Relaxed structures: ZrCr2MoN4

The Mo and Cr atoms of ZrCr2MoN4 were arranged in different patterns on the sites that they share. All patterns used one cell of 16 atoms with 6 of these sites, and the atoms and the lattice relaxed.

ZrCr2MoN4 (P3m1), P3m1 order with 12% unlike pairs, spin-polarized, not the ground state, relaxed in PBEsol (Quantum ESPRESSO) (doubtful: the run may have ended in a false, metastable or unconverged electronic or spin state):
{"group": "P3m1", "cell": {"a": 2.812, "c": 10.906}, "sites": [["Cr", "1a", 0, 0, 0.258], ["Cr", "1a", 0, 0, 0.4863], ["Mo", "1a", 0, 0, 0.0137], ["N", "1b", "1/3", "2/3", 0.3704], ["N", "1b", "1/3", "2/3", 0.8888], ["N", "1c", "2/3", "1/3", 0.1462], ["N", "1c", "2/3", "1/3", 0.5946], ["Zr", "1a", 0, 0, 0.7419]]}

ZrCr2MoN4 (P3m1), P3m1 order with 12% unlike pairs, spin-polarized, not the ground state, relaxed in LDA (VASP):
{"group": "P3m1", "cell": {"a": 2.799, "c": 10.855}, "sites": [["Cr", "1a", 0, 0, 0.5139], ["Cr", "1a", 0, 0, 0.7417], ["Mo", "1a", 0, 0, 0.9861], ["N", "1b", "1/3", "2/3", 0.4054], ["N", "1b", "1/3", "2/3", 0.8541], ["N", "1c", "2/3", "1/3", 0.111], ["N", "1c", "2/3", "1/3", 0.6296], ["Zr", "1a", 0, 0, 0.2582]]}

ZrCr2MoN4 (P-3m1), P3m1 order with 25% unlike pairs, relaxed in PBEsol (Quantum ESPRESSO) (doubtful: the run may have ended in a false, metastable or unconverged electronic or spin state):
{"group": "P-3m1", "cell": {"a": 2.811, "c": 10.914}, "sites": [["Cr", "2c", 0, 0, 0.2443], ["Mo", "1a", 0, 0, 0], ["N", "2d", "1/3", "2/3", 0.1289], ["N", "2d", "1/3", "2/3", 0.6476], ["Zr", "1b", 0, 0, 0.5]]}

ZrCr2MoN4 (P-3m1), P3m1 order with 25% unlike pairs, relaxed in LDA (VASP):
{"group": "P-3m1", "cell": {"a": 2.799, "c": 10.862}, "sites": [["Cr", "2c", 0, 0, 0.2442], ["Mo", "1a", 0, 0, 0], ["N", "2d", "1/3", "2/3", 0.1285], ["N", "2d", "1/3", "2/3", 0.6476], ["Zr", "1b", 0, 0, 0.5]]}

ZrCr2MoN4 (P3m1), P3m1 order with 6% unlike pairs, relaxed in PBEsol (Quantum ESPRESSO) (doubtful: the run may have ended in a false, metastable or unconverged electronic or spin state):
{"group": "P3m1", "cell": {"a": 2.81, "c": 21.831}, "sites": [["Cr", "1a", 0, 0, 0.253], ["Cr", "1a", 0, 0, 0.5087], ["Cr", "1a", 0, 0, 0.6231], ["Cr", "1a", 0, 0, 0.7375], ["Mo", "1a", 0, 0, 0.0009], ["Mo", "1a", 0, 0, 0.131], ["N", "1b", "1/3", "2/3", 0.1955], ["N", "1b", "1/3", "2/3", 0.4547], ["N", "1b", "1/3", "2/3", 0.6793], ["N", "1b", "1/3", "2/3", 0.9384], ["N", "1c", "2/3", "1/3", 0.0668], ["N", "1c", "2/3", "1/3", 0.3071], ["N", "1c", "2/3", "1/3", 0.5668], ["N", "1c", "2/3", "1/3", 0.7915], ["Zr", "1a", 0, 0, 0.3808], ["Zr", "1a", 0, 0, 0.8652]]}

ZrCr2MoN4 (P3m1), P3m1 order with 6% unlike pairs, relaxed in LDA (VASP):
{"group": "P3m1", "cell": {"a": 2.798, "c": 21.733}, "sites": [["Cr", "1a", 0, 0, 0.2531], ["Cr", "1a", 0, 0, 0.5088], ["Cr", "1a", 0, 0, 0.6231], ["Cr", "1a", 0, 0, 0.7373], ["Mo", "1a", 0, 0, 0.0009], ["Mo", "1a", 0, 0, 0.1311], ["N", "1b", "1/3", "2/3", 0.1954], ["N", "1b", "1/3", "2/3", 0.4547], ["N", "1b", "1/3", "2/3", 0.6792], ["N", "1b", "1/3", "2/3", 0.9385], ["N", "1c", "2/3", "1/3", 0.0668], ["N", "1c", "2/3", "1/3", 0.3072], ["N", "1c", "2/3", "1/3", 0.5667], ["N", "1c", "2/3", "1/3", 0.7914], ["Zr", "1a", 0, 0, 0.3809], ["Zr", "1a", 0, 0, 0.865]]}
